Relaxed structures: TaSiC2

Films of TaSiC2 with (11-20) faces were cut to different thicknesses. Each has the bulk's composition, and bare surfaces. Indices refer to the conventional cell of the ordered crystal (P63mc). The in-plane lattice was held at the bulk's, and all atoms relaxed.

The (11-20) surface of TaSiC2 (P63mc), 4.8 Å film, relaxed in PBE (GPAW):
24
Lattice="11.0677 0 0 0 5.5888 0 0 0 16.2237" pbc="T T F"
C 8.162 0.927 6.411
C 2.628 4.662 6.411
Ta 9.056 2.748 6.638
C 0.009 2.82 6.599
Ta 3.522 2.841 6.638
C 5.543 2.768 6.599
Si 6.386 1.159 6.795
Si 0.853 4.43 6.795
C 5.624 0.005 8.112
Ta 8.995 0.099 8.112
C 2.546 1.737 8.112
Si 0.598 1.837 8.112
Si 6.132 3.751 8.112
C 8.08 3.852 8.112
Ta 3.461 5.49 8.112
C 0.09 5.584 8.112
Si 6.386 1.159 9.428
Si 0.853 4.43 9.428
Ta 9.056 2.748 9.586
C 0.009 2.82 9.625
Ta 3.522 2.841 9.586
C 5.543 2.768 9.625
C 8.162 0.927 9.813
C 2.628 4.662 9.813

The (11-20) surface of TaSiC2 (P63mc), 6.4 Å film, relaxed in PBE (GPAW):
32
Lattice="11.0677 0 0 0 5.5888 0 0 0 17.8356" pbc="T T F"
C 8.165 0.821 6.414
C 2.631 4.768 6.414
C 5.522 2.62 6.644
Ta 9.047 2.663 6.591
Ta 3.513 2.926 6.591
C 11.055 2.969 6.644
Si 6.42 1.046 6.819
Si 0.886 4.543 6.819
C 2.576 1.849 8.043
C 8.109 3.74 8.043
C 0.126 0.075 8.107
Ta 9.026 0.065 8.135
Si 0.601 1.923 8.067
Si 6.135 3.666 8.067
Ta 3.492 5.523 8.135
C 5.66 5.514 8.107
Ta 3.492 2.729 9.7
C 5.66 2.719 9.729
C 0.126 2.87 9.729
Ta 9.026 2.86 9.7
Si 6.135 0.871 9.769
C 8.109 0.946 9.793
C 2.576 4.643 9.793
Si 0.601 4.717 9.769
Si 0.886 1.748 11.016
Si 6.42 3.841 11.016
Ta 3.513 0.132 11.245
C 11.055 0.174 11.191
C 5.522 5.415 11.191
Ta 9.047 5.457 11.245
C 2.631 1.974 11.421
C 8.165 3.615 11.421

The (11-20) surface of TaSiC2 (P63mc), 8.1 Å film, relaxed in PBE (GPAW):
40
Lattice="11.0677 0 0 0 5.5888 0 0 0 19.4475" pbc="T T F"
C 8.136 0.868 6.378
C 2.602 4.721 6.378
Ta 9.059 2.687 6.581
Ta 3.525 2.901 6.581
C 5.533 2.701 6.669
C -0.001 2.888 6.669
Si 6.393 1.101 6.82
Si 0.859 4.488 6.82
C 0.117 0.025 8.142
Ta 9.007 0.066 8.06
C 2.609 1.836 8.061
Si 0.634 1.87 8.113
Si 6.168 3.719 8.113
C 8.143 3.752 8.061
Ta 3.473 5.523 8.06
C 5.651 5.563 8.142
C 8.134 0.937 9.724
Si 6.175 0.951 9.724
C 0.148 2.776 9.724
Ta 3.505 2.776 9.724
C 5.682 2.813 9.724
Ta 9.039 2.813 9.724
Si 0.642 4.638 9.724
C 2.6 4.652 9.724
C 0.117 0.025 11.306
Si 0.634 1.87 11.335
Si 6.168 3.719 11.335
C 5.651 5.563 11.306
Ta 9.007 0.066 11.388
C 2.609 1.836 11.387
C 8.143 3.752 11.387
Ta 3.473 5.523 11.388
Si 6.393 1.101 12.627
Si 0.859 4.488 12.627
C 5.533 2.701 12.779
C -0.001 2.888 12.779
Ta 9.059 2.687 12.867
Ta 3.525 2.901 12.867
C 8.136 0.868 13.069
C 2.602 4.721 13.069
